Computed properties of Ta4V (Fmmm)

The starting structure is that of Ta (Im-3m), with 1/5 of the Ta replaced by V in one ordered arrangement.

The geometry is from PBEsol (Quantum ESPRESSO, 50 Ry cutoff) under symmetry constraints. Values from the machine-learned potential MACE-MPA-0 follow a separate relaxation.

Computing times, on virtual CPUs of a shared server
Method | k-points | One run
PBEsol (Quantum ESPRESSO) | 14×14×14 | 1.9 min on 16 CPUs
MACE-MPA-0 | n/a | under 1 s on 1 CPU
One run is the wall time to compute the 5-atom cell from scratch, at fixed geometry with those k-points, plus any analysis of its bands, orbitals and charges, which differs between methods.

The density of states is a broadened average over interpolated bands, and can be 20% or more from the value at the Fermi level itself.

{"space_group": "Fmmm (No. 69)", "abc_angstrom": [3.245, 4.603, 22.444], "angles": [90, 90, 90], "sites": [["V", "4a", 0, 0, 0], ["Ta", "8i", 0, 0, 0.1977], ["Ta", "8i", 0, 0, 0.4073]]}

Property | PBEsol | MACE-MPA-0
Formation energy (eV/atom) | 0.037 | 0.035
Volume per atom (Å³) | 16.76 | 17.40
Bulk modulus (GPa) | n/a | 195
Density of states at E_F (states/eV per atom) | 1.35 | n/a

It has no band gap in PBEsol, and the states at the Fermi level are mainly Ta d and V d.

At 0 K, MACE-MPA-0 finds no imaginary vibration in a supercell of 80 atoms. In PBEsol it is unstable against its elements.